InGaB2N4 (P3m1)

InGaB2N4 was derived from InGaAl2N4 (P3m1; itself made from GaN by substitution) by replacing Al by B.

The geometry is from PBEsol (ABINIT, 42 Ha cutoff) under symmetry constraints. Single-point runs followed with the hybrid HSE06@PBE (GPAW) and r2SCAN+rVV10 (VASP). Values from the machine-learned potential PET-OMAD-S follow a separate relaxation.

Computing times, on virtual CPUs of a shared server
Method | k-points | One run
PBEsol (ABINIT) | 13×13×4 | 2 min on 16 CPUs
r2SCAN+rVV10 (VASP) | 13×13×4 | not given
HSE06@PBE (GPAW) | 7×7×2 | not given
PET-OMAD-S | n/a | under 1 s on 1 CPU
One run is the wall time to compute the 8-atom cell from scratch, at fixed geometry with those k-points, plus any analysis of its bands, orbitals and charges, which differs between methods.

A machine-learned potential finds that this structure, once disturbed, distorts and gains at least 256 meV per atom.

Property | Method and value
Band gap (eV) | PBEsol gives 0.59, HSE06@PBE gives 1.73, r2SCAN+rVV10 gives 0.83
Formation energy (eV/atom) | PBEsol gives −0.249, PET-OMAD-S gives −0.247
Volume per atom (Å³) | PBEsol gives 9.42, PET-OMAD-S gives 9.45
Bulk modulus (GPa) | PET-OMAD-S gives 216
Harmonic-mean electron mass (m_e) | r2SCAN+rVV10 gives 0.339
Harmonic-mean hole mass (m_e) | r2SCAN+rVV10 gives 0.59

In PBEsol the gap is direct. Local-orbital PBEsol in the program SIESTA disagrees on the formation energy, giving −0.415 eV/atom.

At 0 K, PET-OMAD-S finds no imaginary vibration in a supercell of 32 atoms.

Trigonal, P3m1 (No. 156), with a = 2.945 Å, c = 10.036 Å
N 1b (1/3, 2/3, 0.4388), 1a (0, 0, 0.2357), 1b (1/3, 2/3, 0.9082), 1a (0, 0, 0.6425)
B 1b (1/3, 2/3, 0.2865), 1a (0, 0, 0.4937)
Ga 1b (1/3, 2/3, 0.7229)
In 1a (0, 0, 0.0218)

In has 4 N at 2.05 to 2.15 Å; Ga has 4 N at 1.86 to 1.88 Å; B has 4 N at 1.49 to 1.79 Å.